Orthorhombic PtCuAl from first principles

This crystal was modelled from CoCuAl (Ima2; itself made from Al2Cu by substitution) by replacing Co by Pt.

The geometry is from PBEsol (VASP, 500 eV cutoff) under symmetry constraints. Values from the machine-learned potential PET-OMat-S follow a separate relaxation.

Computing times, on virtual CPUs of a shared server
Method | k-points | One run
PBEsol (VASP) | 11×11×11 | 2.1 min on 2 CPUs
PET-OMat-S | n/a | under 1 s on 1 CPU
One run is the wall time to compute the 6-atom cell from scratch, at fixed geometry with those k-points, plus any analysis of its bands, orbitals and charges, which differs between methods.

A machine-learned potential finds that this structure, once disturbed, distorts and gains at least 261 meV per atom. The density of states is a broadened average over interpolated bands, and can be 20% or more from the value at the Fermi level itself.

Orthorhombic, Imma (No. 74), with a = 4.562 Å, b = 5.343 Å, c = 7.085 Å
Al 4e (0, 3/4, 0.118)
Pt 4b (0, 0, 1/2)
Cu 4c (1/4, 1/4, 1/4)

Property | Method and value
Formation energy (eV/atom) | PBEsol gives −0.372, PET-OMat-S gives −0.369
Volume per atom (Å³) | PBEsol gives 14.39, PET-OMat-S gives 14.89
Bulk modulus (GPa) | PET-OMat-S gives 154
Density of states at E_F (states/eV per atom) | PBEsol gives 0.35

It has no band gap in PBEsol.

At 0 K, PET-OMat-S finds it unstable, with imaginary vibration at the zone centre (down to 82i cm⁻¹).